Relaxed structures: SrZn2Sb2

One point defect at a time was put into SrZn2Sb2: Sr vacancy; Sb vacancy; H interstitial. The perfect cell has 30 atoms. Its lattice was held, and the atoms relaxed.

A neutral H interstitial in SrZn2Sb2 (P-3m1), 30-atom cell, relaxed in PBEsol:
31
Lattice="6.7134 3.876 0 0 -7.752 0 0 0 -15.2064" pbc="T T T"
Sb 4.413 -5.069 -13.263
Sb 2.2 -1.193 -13.263
Sb 6.663 -1.15 -13.109
Zn 2.197 -6.388 -12.48
Zn 4.416 -2.512 -12.48
Zn 6.663 1.447 -12.47
Zn 4.26 -5.288 -10.563
Zn 2.353 -1.412 -10.563
Zn 6.663 -1.772 -10.499
Sb 4.39 -2.803 -9.679
Sb 2.223 1.073 -9.679
Sb 6.663 1.631 -9.738
H 6.663 -0.318 -9.48
Sr 2.095 -3.949 -7.72
Sr 4.518 -0.073 -7.72
Sr 6.663 -3.828 -7.479
Sb 2.223 -1.342 -5.626
Sb 4.39 2.534 -5.626
Sb 6.663 -1.283 -5.537
Zn 4.436 -2.641 -4.875
Zn 2.177 1.235 -4.875
Zn 6.663 1.321 -4.878
Zn 4.413 -5.075 -2.859
Zn 2.2 -1.199 -2.859
Zn 6.663 -1.171 -2.774
Sb 2.187 -6.369 -2.107
Sb 4.426 -2.493 -2.107
Sb 6.663 1.424 -2.102
Sr 2.172 -3.791 -0.077
Sr 4.441 0.085 -0.077
Sr 6.663 -3.751 -0.038
